Relaxed structures from a DFT study of Sb on Se's site in As2Se3 (P21/c)

They can include metastable forms and reference structures, such as a clean host or a free molecule. Learned potentials proposed many of the starting structures, and made any amorphous part.

A periodic cell (As24SbSe35, charge +2, atomic moments summing to 0.6 μB), relaxed in r2SCAN+rVV10:
60
Lattice="0 9.9959 0 0.1042 0 12.0943 12.9675 0 0.0064" pbc="T T T"
As 12.481 6.661 0.118
As 3.913 6.841 0.051
As 8.193 6.73 0.154
Se 0.183 8.683 1.227
Se 8.931 8.768 1.175
Se 4.259 8.854 1.335
Se 10.554 1.919 1.484
Se 1.795 2.076 1.482
Se 6.133 2.071 1.518
Se 2.391 5.743 1.634
Se 10.913 5.791 1.792
Se 6.593 5.979 1.837
As 1.806 7.762 2.736
As 10.401 7.887 2.878
As 6.033 8.09 2.855
As 0.211 3.006 3.054
As 9.101 2.958 3.157
As 4.889 3.293 3.2
Se 8.528 0.868 4.214
Se 3.914 1.305 4.232
Se 12.944 0.959 4.279
Se 1.86 4.28 4.566
Se 8.928 6.958 4.578
Se 4.69 7.065 4.593
Sb 0.26 6.47 4.76
Se 10.629 3.786 4.858
Se 6.505 3.881 4.874
As 7.024 1.784 5.904
As 11.326 1.758 5.933
As 2.566 2.177 6.019
As 1.833 8.129 6.246
As 10.365 8.166 6.163
As 6.099 8.27 6.205
Se 11.101 6.104 7.226
Se 2.599 6.11 7.28
Se 6.694 6.196 7.258
Se 8.447 2.941 7.533
Se 12.676 3.014 7.55
Se 4.107 3.141 7.574
Se 0.275 9.02 7.891
Se 8.951 9.028 7.912
Se 4.571 9.13 7.887
As 8.282 6.922 8.919
As 12.672 6.928 8.925
As 4.135 7.017 8.941
As 11.312 1.916 9.263
As 7.034 1.953 9.26
As 2.647 2.057 9.262
Se 10.727 4.034 10.252
Se 2.04 4.143 10.278
Se 6.508 4.082 10.271
Se 11.213 7.909 10.614
Se 2.586 8.002 10.57
Se 6.936 7.997 10.638
Se 8.593 1.134 10.929
Se 12.93 1.149 10.895
Se 4.222 1.251 10.92
As 0.499 3.238 11.926
As 4.913 3.299 11.948
As 9.246 3.184 11.982

A periodic cell (As24SbSe35, charge +3), relaxed in r2SCAN+rVV10:
60
Lattice="0 9.9959 0 0.1042 0 12.0943 12.9675 0 0.0064" pbc="T T T"
As 3.869 6.815 0.003
As 12.549 6.715 0.118
As 8.205 6.776 0.139
Se 8.905 8.835 1.134
Se 0.281 8.784 1.157
Se 4.082 8.878 1.387
Se 10.57 1.958 1.454
Se 1.816 2.131 1.483
Se 6.154 2.055 1.5
Se 2.401 5.813 1.675
Se 10.958 5.877 1.766
Se 6.573 6.048 1.816
As 2.023 7.996 2.599
As 10.42 7.99 2.805
As 6.024 8.135 2.854
As 0.193 3 3.053
As 9.096 2.953 3.129
As 4.877 3.238 3.194
Se 8.526 0.861 4.18
Se 3.952 1.25 4.238
Se 12.916 0.947 4.254
Se 8.94 7.051 4.512
Se 4.738 7.103 4.599
Se 1.766 4.243 4.672
Se 10.601 3.783 4.854
Se 6.485 3.875 4.861
Sb 0.073 6.367 5.005
As 7.042 1.789 5.889
As 11.321 1.759 5.926
As 2.616 2.103 6.041
As 10.352 8.29 6.079
As 1.82 8.147 6.186
As 6.142 8.339 6.201
Se 11.31 6.214 7.091
Se 6.716 6.233 7.216
Se 2.632 6.15 7.254
Se 8.451 2.958 7.518
Se 12.706 3.016 7.519
Se 4.162 3.106 7.552
Se 9.028 9.04 7.923
Se 0.365 9.136 7.869
Se 4.587 9.179 7.864
As 8.285 6.932 8.894
As 4.167 7.053 8.894
As 12.854 7.069 8.953
As 7.05 1.967 9.247
As 11.331 1.957 9.243
As 2.675 2.075 9.264
Se 10.771 4.082 10.227
Se 6.515 4.097 10.253
Se 2.106 4.182 10.26
Se 2.592 8.035 10.538
Se 6.951 8.027 10.611
Se 11.298 7.961 10.576
Se 8.63 1.169 10.903
Se 12.95 1.202 10.881
Se 4.239 1.271 10.926
As 9.265 3.226 11.944
As 0.541 3.285 11.902
As 4.941 3.311 11.945

A periodic cell (As24SbSe35, charge +2, atomic moments summing to 0.6 μB), relaxed in r2SCAN+rVV10:
60
Lattice="0 9.9959 0 0.1042 0 12.0943 12.9675 0 0.0064" pbc="T T T"
As 12.444 6.672 0.106
As 3.812 6.603 0.152
As 8.089 6.673 0.181
Se 0.196 8.764 1.088
Se 8.758 8.778 1.089
Se 4.209 8.732 1.287
Se 1.921 1.998 1.45
Se 10.535 1.996 1.447
Se 6.216 1.961 1.47
Se 2.247 5.776 1.874
Se 6.561 5.941 1.936
Se 10.94 5.902 1.865
As 1.861 8.005 2.625
As 10.303 8.049 2.779
As 5.982 8.078 2.897
As 0.487 2.951 3.148
As 4.812 3.009 3.17
As 9.126 3.012 3.158
Se 12.755 0.825 4.188
Se 4.178 0.928 4.218
Se 8.526 0.914 4.184
Se 8.895 7.067 4.545
Se 4.606 7.092 4.633
Se 1.966 3.84 4.819
Se 6.369 3.8 4.839
Sb 12.983 7.793 4.84
Se 10.687 3.784 4.854
As 2.67 1.826 5.918
As 7.019 1.765 5.91
As 11.31 1.775 5.974
As 10.169 8.434 6.122
As 6.069 8.265 6.243
As 1.97 8.561 6.445
Se 11.366 6.418 6.915
Se 2.409 6.304 7.15
Se 6.697 6.138 7.18
Se 4.092 3.009 7.51
Se 8.442 2.965 7.506
Se 12.748 3.016 7.51
Se 8.828 9.014 8.015
Se 4.657 9.016 8.078
Se 0.413 9.265 8.185
As 4.018 6.839 8.906
As 8.219 6.835 8.906
As 12.75 7.069 8.905
As 7.044 1.944 9.229
As 2.699 1.978 9.245
As 11.36 1.98 9.247
Se 2.137 4.095 10.243
Se 6.456 4.054 10.232
Se 10.786 4.099 10.224
Se 2.57 7.837 10.642
Se 6.804 7.864 10.628
Se 11.179 7.921 10.575
Se 4.266 1.165 10.905
Se 8.624 1.166 10.884
Se 12.919 1.212 10.93
As 4.953 3.201 11.95
As 9.252 3.224 11.929
As 0.608 3.252 11.954

A periodic cell (As24SbSe35, atomic moments summing to 0.5 μB), relaxed in r2SCAN+rVV10:
60
Lattice="0 9.9959 0 0.1042 0 12.0943 12.9675 0 0.0064" pbc="T T T"
As 8.188 6.743 0.14
As 12.481 6.742 0.132
As 3.92 6.81 0.107
Se 0.157 8.8 1.127
Se 4.581 8.863 1.14
Se 8.873 8.793 1.165
Se 10.506 1.992 1.487
Se 1.871 2.053 1.478
Se 6.162 2.091 1.503
Se 10.932 5.841 1.811
Se 2.4 5.95 1.8
Se 6.661 5.941 1.865
As 1.779 8.049 2.768
As 6.101 8.082 2.84
As 10.415 7.955 2.853
As 0.408 3.02 3.178
As 9.092 2.997 3.199
As 4.776 3.121 3.221
Se 8.474 0.891 4.196
Se 12.864 0.885 4.209
Se 4.147 1.005 4.204
Sb 0.185 6.824 4.555
Se 8.98 6.994 4.573
Se 4.665 7.099 4.556
Se 6.367 3.832 4.897
Se 10.634 3.751 4.905
Se 1.918 3.9 4.864
As 11.326 1.694 5.923
As 2.671 1.828 5.941
As 6.986 1.757 5.926
As 10.406 8.171 6.193
As 1.74 8.279 6.235
As 6.09 8.271 6.176
Se 2.472 6.236 7.225
Se 6.728 6.201 7.206
Se 11.032 6.12 7.268
Se 8.411 2.937 7.546
Se 12.708 2.916 7.542
Se 4.092 3.017 7.53
Se 4.609 9.124 7.911
Se 8.913 9.054 7.904
Se 0.205 9.056 7.965
As 8.292 6.943 8.898
As 12.614 6.925 8.927
As 4.042 7.009 8.905
As 2.685 1.982 9.245
As 11.316 1.909 9.273
As 6.984 1.951 9.267
Se 10.731 4.038 10.246
Se 2.082 4.099 10.231
Se 6.439 4.096 10.236
Se 11.181 7.933 10.617
Se 2.595 7.994 10.601
Se 6.911 7.977 10.613
Se 4.237 1.224 10.943
Se 12.912 1.178 10.934
Se 8.534 1.162 10.952
As 0.574 3.249 11.948
As 4.895 3.293 11.948
As 9.216 3.217 11.967

A periodic cell (As48SbSe71, charge +2, atomic moments summing to 0.6 μB), relaxed in r2SCAN+rVV10:
120
Lattice="0.1042 9.9959 12.0943 -0.1042 9.9959 -12.0943 -12.9675 9.9959 -0.0064" pbc="T T T"
Se -2.545 11.984 -10.641
Se -6.426 15.931 -10.217
As -11.364 18.068 -9.241
As -3.984 12.98 -8.922
Se -4.532 10.88 -7.89
Se -0.156 10.987 -7.846
Se -12.769 17.071 -7.509
Se -8.443 17.084 -7.514
Se -6.668 13.798 -7.236
Se -2.421 13.8 -7.236
As -6.045 11.75 -6.164
As -1.744 11.767 -6.148
As -10.507 22.13 -6.063
As -2.725 8.272 -5.92
As -11.369 18.319 -5.929
As -7.038 18.298 -5.928
Se -2.085 6.222 -4.861
Se -2.021 16.147 -4.861
Se -6.416 16.228 -4.881
Se -10.708 16.254 -4.906
Se -8.959 12.967 -4.579
Se -4.647 12.986 -4.567
Se -0.397 13.042 -4.539
Se -8.973 23.12 -4.537
Se -4.223 9.13 -4.185
Se -12.877 19.131 -4.19
Se -4.143 19.058 -4.198
Se -8.535 19.165 -4.22
As -9.123 17.035 -3.263
As -4.793 7.021 -3.167
As -0.491 7.003 -3.215
As -0.444 16.942 -3.163
As -4.826 16.952 -3.217
As -10.373 11.969 -2.852
As -6.048 11.981 -2.824
As -1.747 11.978 -2.788
As -6.052 21.989 -2.85
As -10.438 22.08 -2.803
Se -2.348 4.08 -1.892
Se -10.978 14.1 -1.904
Se -6.639 14.104 -1.845
Se -2.324 14.1 -1.812
Se -11.016 24.172 -1.774
Se -1.891 7.998 -1.461
Se -10.524 18.008 -1.506
Se -6.177 18.019 -1.486
Se -1.88 17.953 -1.48
Se -6.197 8.034 -1.432
Se -0.166 1.193 -1.2
Se -8.812 11.211 -1.155
Se -4.466 11.203 -1.157
Se -0.118 11.205 -1.164
Se -8.825 21.249 -1.208
Se -4.489 21.177 -1.191
As -3.834 3.244 -0.15
As -12.523 13.275 -0.213
As -8.173 13.277 -0.137
As -3.83 13.251 -0.087
As -12.493 23.249 -0.065
As -8.142 23.281 -0.121
As -9.044 16.787 -0.007
As -0.502 6.717 0.075
As -4.825 6.755 0.141
As -4.787 16.771 0.114
As -0.485 16.752 0.158
As -9.132 26.788 0.173
Se -4.112 8.798 1.194
Se -8.479 8.86 1.209
Se -12.759 18.703 1.228
Se -8.62 18.805 1.228
Se -4.142 18.822 1.166
Se -12.843 28.821 1.178
Se -2.423 12.001 1.484
Se -11.153 12.092 1.459
Se -6.809 12.066 1.522
Se -11.059 22.002 1.478
Se -6.762 22.008 1.454
Se -10.563 15.753 1.622
Se -2.027 5.835 1.779
Se -6.328 15.95 1.824
Se -2.007 15.906 1.872
Se -10.649 25.943 1.886
As -11.145 17.759 2.741
As -6.923 18.059 2.825
As -2.592 7.924 2.852
As -6.906 8.062 2.86
As -2.59 18.028 2.856
As -12.708 13.045 3.059
As -3.818 13.018 3.212
As -8.082 13.262 3.198
As -12.47 22.97 3.223
As -8.159 23.008 3.204
Se -0.098 10.848 4.208
Se -4.463 10.902 4.187
Se -9.063 11.281 4.22
Se -8.733 20.885 4.196
Se -4.021 6.964 4.582
Se -11.074 14.248 4.582
Se -8.287 17.035 4.578
Se -4.02 17.033 4.582
Sb -12.69 16.451 4.713
Se -2.238 13.77 4.881
Se -6.497 13.876 4.895
Se -10.9 23.771 4.883
As -1.606 11.708 5.921
As -5.935 11.781 5.911
As -10.252 21.718 5.927
As -2.607 8.201 6.153
As -11.152 18.104 6.237
As -6.903 18.272 6.196
Se -10.449 16.094 7.33
Se -6.276 16.223 7.27
Se -0.212 12.942 7.513
Se -4.522 12.97 7.517
Se -12.696 19.017 7.891
Se -8.429 19.098 7.92
As -8.89 16.997 8.986
As -1.644 11.95 9.225
Se -6.515 14.113 10.25
Se -10.408 17.992 10.639

A periodic cell (As48SbSe71, charge -1), relaxed in r2SCAN+rVV10:
120
Lattice="0.1042 9.9959 12.0943 -0.1042 9.9959 -12.0943 -12.9675 9.9959 -0.0064" pbc="T T T"
Se -2.533 12.012 -10.605
Se -6.43 15.894 -10.247
As -11.345 18.018 -9.24
As -3.954 13.009 -8.882
Se -4.546 10.889 -7.89
Se -0.197 10.914 -7.886
Se -12.754 17.012 -7.519
Se -8.404 17.009 -7.519
Se -6.692 13.797 -7.205
Se -2.398 13.771 -7.189
As -6.052 11.737 -6.163
As -1.712 11.711 -6.163
As -10.353 21.722 -6.174
As -2.733 8.233 -5.92
As -11.351 18.238 -5.92
As -7.003 18.237 -5.919
Se -2.063 6.182 -4.886
Se -10.702 16.186 -4.87
Se -6.359 16.192 -4.863
Se -2.088 16.151 -4.781
Se -0.324 12.949 -4.561
Se -8.971 12.97 -4.564
Se -4.649 12.957 -4.56
Se -8.96 22.963 -4.575
Se -4.236 9.077 -4.195
Se -12.879 19.083 -4.213
Se -8.534 19.082 -4.21
Se -4.215 19.103 -4.2
As -4.835 6.961 -3.2
As -0.508 6.972 -3.21
As -9.122 16.971 -3.205
As -4.791 17.009 -3.194
As -0.513 16.977 -3.129
As -10.38 11.964 -2.835
As -6.063 11.963 -2.83
As -1.733 11.958 -2.834
As -6.032 21.942 -2.843
As -10.356 21.958 -2.848
Se -10.95 24.076 -1.852
Se -2.313 4.083 -1.841
Se -10.954 14.091 -1.843
Se -6.642 14.088 -1.844
Se -2.324 14.078 -1.84
Se -6.227 7.972 -1.477
Se -1.936 7.982 -1.51
Se -10.529 17.981 -1.49
Se -6.23 17.989 -1.459
Se -1.937 17.974 -1.409
Se -8.813 11.195 -1.155
Se -4.5 11.18 -1.154
Se -0.158 11.191 -1.166
Se -8.788 21.183 -1.171
Se -4.463 21.174 -1.164
Se -0.139 1.208 -1.141
As -3.827 3.241 -0.119
As -3.834 13.234 -0.118
As -12.464 13.266 -0.108
As -8.162 13.257 -0.122
As -12.46 23.237 -0.129
As -8.134 23.238 -0.13
As -4.801 6.77 0.134
As -0.521 6.757 0.084
As -4.862 16.741 0.139
As -9.128 16.756 0.113
As -9.135 26.753 0.138
As -0.523 16.745 0.162
Se -12.859 18.801 1.104
Se -8.471 8.806 1.187
Se -4.159 8.798 1.187
Se -8.466 18.803 1.158
Se -4.198 18.786 1.197
Se -12.824 28.791 1.196
Se -6.766 12.032 1.484
Se -2.43 12.009 1.48
Se -11.081 12.052 1.511
Se -11.07 21.998 1.472
Se -6.747 22.013 1.484
Se -2.023 5.876 1.806
Se -10.674 15.939 1.815
Se -6.367 15.896 1.87
Se -2.026 15.892 1.883
Se -10.651 25.9 1.855
As -6.887 8.016 2.848
As -11.35 18.006 2.836
As -2.496 7.995 2.865
As -6.955 18.018 2.864
As -2.628 18.01 2.866
As -8.165 13.031 3.22
As -3.833 13.01 3.212
As -12.499 13.074 3.238
As -12.476 23 3.202
As -8.156 23.02 3.21
Se -8.738 10.902 4.201
Se -4.418 10.891 4.203
Se -0.088 10.879 4.209
Se -8.748 20.898 4.198
Sb 0.035 6.745 4.583
Se -3.951 7.023 4.574
Se -8.389 17.036 4.587
Se -4.034 16.997 4.586
Se -10.958 13.828 4.933
Se -6.581 13.794 4.886
Se -2.257 13.775 4.885
Se -10.914 23.784 4.878
As -5.925 11.737 5.928
As -1.604 11.719 5.93
As -10.259 21.725 5.927
As -2.496 8.192 6.159
As -11.382 18.244 6.192
As -6.967 18.245 6.18
Se -6.307 16.189 7.22
Se -10.641 16.246 7.259
Se -4.526 12.967 7.528
Se -0.213 12.96 7.532
Se -8.419 19.096 7.938
Se -12.831 19.098 7.983
As -9.027 16.981 8.913
As -1.61 11.955 9.271
Se -6.512 14.072 10.245
Se -10.437 17.981 10.644

A periodic cell (As48SbSe71, charge +1), relaxed in r2SCAN+rVV10:
120
Lattice="0.1042 9.9959 12.0943 -0.1042 9.9959 -12.0943 -12.9675 9.9959 -0.0064" pbc="T T T"
Se -2.556 11.997 -10.641
Se -6.419 15.946 -10.255
As -11.341 18.084 -9.258
As -3.985 13.004 -8.924
Se -4.548 10.898 -7.904
Se -0.143 11.001 -7.864
Se -12.742 17.08 -7.532
Se -8.416 17.086 -7.543
Se -6.691 13.817 -7.233
Se -2.433 13.804 -7.23
As -6.058 11.763 -6.18
As -1.742 11.77 -6.17
As -10.527 22.152 -6.096
As -2.701 8.27 -5.934
As -11.345 18.32 -5.942
As -7.003 18.287 -5.944
Se -2.041 6.22 -4.89
Se -6.372 16.227 -4.893
Se -10.674 16.262 -4.929
Se -2.118 16.117 -4.812
Se -8.967 12.98 -4.588
Se -4.657 12.976 -4.565
Se -0.406 13.035 -4.545
Se -8.997 23.127 -4.542
Se -4.202 9.129 -4.207
Se -12.862 19.133 -4.211
Se -4.161 19.085 -4.229
Se -8.51 19.155 -4.245
As -9.1 17.037 -3.263
As -4.78 7.02 -3.196
As -0.469 7.008 -3.225
As -0.499 16.918 -3.182
As -4.796 16.983 -3.216
As -10.384 11.976 -2.871
As -6.066 21.992 -2.855
As -6.067 11.976 -2.835
As -1.75 11.964 -2.798
As -10.451 22.077 -2.82
Se -2.349 4.086 -1.896
Se -10.979 14.108 -1.917
Se -6.641 14.104 -1.855
Se -2.328 14.087 -1.814
Se -11.027 24.169 -1.787
Se -6.177 8.039 -1.467
Se -1.872 8.011 -1.49
Se -10.499 18.026 -1.533
Se -6.176 18.04 -1.501
Se -1.875 17.971 -1.475
Se -0.181 1.2 -1.204
Se -8.838 11.221 -1.16
Se -0.137 11.2 -1.154
Se -4.514 21.19 -1.183
Se -8.848 21.254 -1.212
Se -4.502 11.199 -1.149
As -3.839 3.256 -0.157
As -12.525 13.283 -0.228
As -8.185 13.29 -0.153
As -3.841 13.248 -0.099
As -12.505 23.253 -0.079
As -8.16 23.292 -0.14
As -9.012 16.82 -0.01
As -0.494 6.748 0.087
As -4.796 6.775 0.119
As -4.791 16.79 0.097
As -0.474 16.768 0.144
As -9.121 26.809 0.149
Se -8.486 18.843 1.141
Se -4.077 8.809 1.178
Se -8.456 8.875 1.182
Se -12.781 18.725 1.226
Se -4.132 18.831 1.157
Se -12.809 28.834 1.155
Se -11.155 12.097 1.441
Se -2.435 12.008 1.481
Se -6.818 12.085 1.509
Se -11.068 22.021 1.478
Se -6.778 22.042 1.452
Se -10.534 15.82 1.626
Se -2.045 5.833 1.76
Se -6.322 15.952 1.806
Se -1.99 15.924 1.861
Se -10.632 25.96 1.866
As -6.887 8.072 2.837
As -11.121 17.826 2.765
As -2.579 18.044 2.843
As -6.894 18.069 2.808
As -2.582 7.916 2.855
As -12.688 13.065 3.046
As -3.831 13.033 3.199
As -8.107 13.277 3.18
As -12.486 22.996 3.207
As -8.173 23.043 3.196
Se -4.465 10.92 4.184
Se -0.105 10.874 4.199
Se -9.061 11.282 4.209
Se -8.748 20.915 4.176
Se -11.035 14.261 4.54
Se -8.283 17.045 4.549
Se -4.033 6.956 4.563
Sb -12.677 16.491 4.599
Se -3.995 17.035 4.562
Se -2.266 13.783 4.881
Se -6.524 13.888 4.883
Se -10.929 23.793 4.879
As -1.619 11.72 5.911
As -5.954 11.794 5.896
As -10.26 21.738 5.907
As -2.601 8.154 6.159
As -11.184 18.115 6.203
As -6.903 18.277 6.172
Se -6.255 16.229 7.233
Se -10.447 16.113 7.282
Se -4.542 12.977 7.512
Se -0.229 12.954 7.507
Se -12.742 18.991 7.865
Se -8.42 19.108 7.898
As -8.9 17.005 8.952
As -1.652 11.954 9.217
Se -6.524 14.121 10.241
Se -10.403 18.002 10.608

A periodic cell (As48SbSe71, charge +3), relaxed in r2SCAN+rVV10:
120
Lattice="0.1042 9.9959 12.0943 -0.1042 9.9959 -12.0943 -12.9675 9.9959 -0.0064" pbc="T T T"
Se -2.519 11.985 -10.64
Se -6.448 15.867 -10.208
As -11.393 18.015 -9.211
As -3.999 12.956 -8.966
Se -4.507 10.859 -7.905
Se -0.2 10.89 -7.896
Se -12.829 17.022 -7.509
Se -8.47 16.991 -7.521
Se -6.7 13.74 -7.256
Se -2.487 13.774 -7.231
As -6.03 11.714 -6.184
As -1.722 11.743 -6.198
As -10.275 21.736 -6.193
As -7.078 18.242 -5.951
As -2.78 8.261 -5.881
As -11.417 18.247 -5.926
Se -10.755 16.172 -4.927
Se -6.431 16.175 -4.9
Se -2.135 6.201 -4.85
Se -2.022 16.273 -4.726
Se -8.946 12.936 -4.597
Se -4.629 12.961 -4.604
Se -0.288 13.018 -4.643
Se -8.924 22.991 -4.6
Se -12.906 19.081 -4.186
Se -8.576 19.075 -4.225
Se -4.241 19.074 -4.182
Se -4.307 9.074 -4.149
As -9.161 16.925 -3.294
As -4.838 6.938 -3.165
As -0.526 6.96 -3.2
As -4.929 16.951 -3.2
As -0.413 17.145 -2.996
As -5.982 11.935 -2.856
As -1.742 12.035 -2.85
As -10.348 21.973 -2.879
As -6.017 21.968 -2.869
As -10.346 11.968 -2.848
Se -6.569 14.05 -1.859
Se -10.919 14.091 -1.859
Se -10.926 24.082 -1.863
Se -2.278 4.112 -1.85
Se -2.276 14.146 -1.837
Se -10.571 17.935 -1.544
Se -6.278 17.992 -1.461
Se -6.277 7.942 -1.438
Se -1.877 7.962 -1.413
Se -1.936 18.023 -1.375
Se -0.171 1.19 -1.201
Se -8.776 11.169 -1.182
Se -4.33 11.182 -1.234
Se -0.163 11.203 -1.221
Se -8.79 21.16 -1.21
Se -4.442 21.18 -1.207
As -3.796 3.236 -0.154
As -12.462 13.226 -0.176
As -12.461 23.236 -0.155
As -8.063 13.191 -0.132
As -3.787 13.232 -0.121
As -8.128 23.191 -0.13
As -9.159 16.679 -0.035
As -0.432 6.735 0.13
As -4.859 16.761 0.137
As -4.856 6.699 0.155
As -0.559 16.723 0.223
As -9.178 26.654 0.222
Se -8.509 8.749 1.185
Se -4.175 8.771 1.175
Se -12.632 18.787 1.156
Se -4.225 18.815 1.179
Se -12.84 28.787 1.192
Se -8.865 18.739 1.347
Se -11.071 11.941 1.399
Se -6.645 11.924 1.423
Se -6.743 21.91 1.442
Se -11.066 22 1.438
Se -2.375 12.007 1.461
Se -10.609 15.736 1.708
Se -6.427 15.918 1.821
Se -1.903 5.924 1.906
Se -2.105 15.911 1.905
Se -10.734 25.872 1.9
As -10.916 17.951 2.619
As -2.595 8.037 2.837
As -6.942 7.995 2.866
As -6.968 17.986 2.891
As -2.669 18.047 2.878
As -12.449 12.94 3.107
As -8.047 12.939 3.144
As -3.791 13.005 3.193
As -8.161 22.921 3.168
As -12.461 23.001 3.181
Se -8.672 10.849 4.195
Se -4.362 10.883 4.199
Se -0.099 10.897 4.194
Se -8.739 20.818 4.208
Se -3.972 7.017 4.593
Se -8.295 16.965 4.619
Se -4.09 17.04 4.597
Se -10.725 13.743 4.658
Se -6.535 13.774 4.837
Se -10.861 23.765 4.837
Se -2.234 13.816 4.857
Sb -12.856 15.753 5.661
As -5.88 11.74 5.912
As -1.586 11.778 5.921
As -10.279 21.72 5.912
As -11.551 18.243 6.104
As -2.655 8.325 6.172
As -6.915 18.216 6.229
Se -10.68 16.248 7.126
Se -6.32 16.152 7.264
Se -4.51 12.994 7.509
Se -0.18 13.008 7.51
Se -8.525 19.078 7.901
Se -12.761 19.198 7.977
As -8.948 17.07 9.049
As -1.615 12 9.214
Se -6.516 14.068 10.255
Se -10.405 18.002 10.696

A periodic cell (As48SbSe71, atomic moments summing to 0.5 μB), relaxed in r2SCAN+rVV10:
120
Lattice="0.1042 9.9959 12.0943 -0.1042 9.9959 -12.0943 -12.9675 9.9959 -0.0064" pbc="T T T"
Se -2.543 11.995 -10.63
Se -6.439 15.9 -10.245
As -11.358 18.023 -9.247
As -3.957 13 -8.905
Se -4.535 10.882 -7.904
Se -0.194 10.907 -7.895
Se -12.77 17.016 -7.526
Se -8.433 17.015 -7.523
Se -6.69 13.795 -7.225
Se -2.389 13.771 -7.223
As -6.042 11.74 -6.181
As -1.717 11.726 -6.173
As -10.385 21.797 -6.172
As -2.738 8.238 -5.92
As -11.375 18.244 -5.925
As -7.04 18.238 -5.92
Se -2.076 6.183 -4.886
Se -10.711 16.191 -4.89
Se -6.385 16.185 -4.875
Se -2.112 16.133 -4.802
Se -8.964 12.968 -4.578
Se -4.644 12.96 -4.575
Se -0.328 12.968 -4.575
Se -8.973 23.005 -4.583
Se -4.239 9.086 -4.192
Se -12.891 19.084 -4.206
Se -8.554 19.097 -4.211
Se -4.222 19.079 -4.194
As -4.835 6.965 -3.21
As -0.508 6.963 -3.217
As -9.136 16.973 -3.224
As -4.82 16.965 -3.197
As -0.528 16.956 -3.15
As -10.377 11.959 -2.854
As -10.372 21.98 -2.857
As -6.053 21.964 -2.858
As -6.05 11.961 -2.843
As -1.727 11.956 -2.843
Se -2.318 4.079 -1.858
Se -10.952 14.089 -1.872
Se -6.634 14.083 -1.856
Se -2.313 14.078 -1.85
Se -10.969 24.086 -1.848
Se -6.224 7.979 -1.472
Se -1.928 7.971 -1.504
Se -10.537 17.972 -1.497
Se -6.232 17.979 -1.474
Se -1.937 17.954 -1.428
Se -0.153 1.189 -1.17
Se -8.802 11.197 -1.177
Se -4.481 11.175 -1.17
Se -0.144 11.188 -1.181
Se -8.8 21.188 -1.194
Se -4.487 21.177 -1.186
As -12.464 13.246 -0.152
As -3.831 3.235 -0.138
As -3.825 13.23 -0.13
As -8.152 13.252 -0.135
As -12.472 23.233 -0.126
As -8.145 23.239 -0.143
As -4.823 6.745 0.123
As -0.527 6.745 0.091
As -4.852 16.741 0.135
As -9.109 16.753 0.085
As -9.151 26.747 0.136
As -0.526 16.73 0.156
Se -12.863 18.784 1.131
Se -8.469 18.798 1.137
Se -8.493 8.809 1.176
Se -4.152 8.789 1.174
Se -4.19 18.793 1.178
Se -12.833 28.782 1.179
Se -11.078 12.022 1.463
Se -6.761 12.024 1.473
Se -2.43 12.001 1.469
Se -11.068 21.993 1.462
Se -6.757 22.009 1.463
Se -2.051 5.853 1.797
Se -10.648 15.907 1.793
Se -6.366 15.904 1.859
Se -2.034 15.891 1.879
Se -10.666 25.9 1.854
As -6.924 8.022 2.844
As -2.591 7.957 2.849
As -11.25 18.004 2.778
As -6.939 18.032 2.847
As -2.627 18.015 2.855
As -12.513 13.022 3.166
As -8.154 13.049 3.196
As -3.83 13.012 3.197
As -12.476 22.992 3.193
As -8.159 23.016 3.196
Se -8.791 10.944 4.193
Se -4.431 10.898 4.195
Se -0.097 10.871 4.196
Se -8.743 20.895 4.187
Se -4.02 6.987 4.58
Sb -12.868 16.823 4.573
Se -8.377 17.049 4.571
Se -4.034 17.006 4.578
Se -10.955 13.855 4.831
Se -6.576 13.811 4.866
Se -2.259 13.782 4.871
Se -10.913 23.785 4.863
As -1.608 11.727 5.914
As -5.942 11.751 5.912
As -10.255 21.733 5.912
As -2.606 8.18 6.191
As -11.317 18.283 6.235
As -6.953 18.253 6.174
Se -10.609 16.233 7.236
Se -6.31 16.192 7.214
Se -4.535 12.972 7.511
Se -0.217 12.958 7.515
Se -8.418 19.094 7.934
Se -12.835 19.083 7.975
As -9.011 16.979 8.911
As -1.62 11.954 9.249
Se -6.524 14.09 10.234
Se -10.444 17.972 10.629
